Y3Ga2Sn2 (C2/m)

Y3Ga2Sn2 was modelled from Y3Ga2Ge2 (C2/m) by replacing Ge by Sn.

How was it computed?
We optimised the atoms and lattice with plane-wave r2SCAN, keeping the symmetry. For comparison we relaxed it with the hybrid HSE06, PBEsol and the machine-learned potential PET-OMat-S.

Computing times, on virtual CPUs of a shared AMD EPYC server
Method | k-points | One run
r2SCAN | 9×9×5 | 1.8 min on 1 CPU
PBEsol | 9×9×5 | 63 s on 1 CPU
r2SCAN+D3(BJ) | 9×9×5 | 68 s on 1 CPU
HSE06 | 7×7×4 | 86 s on 4 CPUs
PET-OMat-S | n/a | under 1 s on 1 CPU
One run is the wall time to compute the 7-atom cell from scratch, at fixed geometry with those k-points, plus any analysis of its bands, orbitals and charges, which differs between methods.

HSE06 tends to make a metal's bands too wide and its moments too large, so a GGA is often nearer to measurement. The density of states is a broadened average over interpolated bands, and can be 20% or more from the value at the Fermi level itself.

Where are the atoms?
The crystal is monoclinic (C2/m). Its primitive cell in POSCAR format:
Y3Ga2Sn2
1.0
5.6004 -2.1587 -0.0437
5.6004 2.1587 -0.0437
-3.0594 0 7.1972
Ga Sn Y
2 2 3
Direct
0.2943 0.2943 0.0774
0.7057 0.7057 0.9226
0.4598 0.4598 0.6708
0.5402 0.5402 0.3292
0 0 0
0.1767 0.1767 0.6403
0.8233 0.8233 0.3597

What is known of its stability?
At 0 K, PBEsol finds no imaginary vibration at the zone centre.

What does the calculation predict?
Property | r2SCAN | HSE06 | PBEsol | PET-OMat-S
Formation energy (eV/atom) | −0.791 | −0.790 | −0.756 | −0.694
Volume per atom (Å³) | 24.78 | 24.73 | 23.93 | 25.02
Bulk modulus (GPa) | 71 | 71 | 73 | 63
Density of states within 0.4 eV of E_F (states/eV per atom) | 0.55 | 0.47 | 0.59 | n/a
Shear modulus (GPa) | 40 | 40 | 39 | 34
Debye temperature from elasticity (K) | 289 | 289 | 285 | 269

It has no band gap in r2SCAN, and the states at the Fermi level are mainly Y d. It has none in HSE06 either.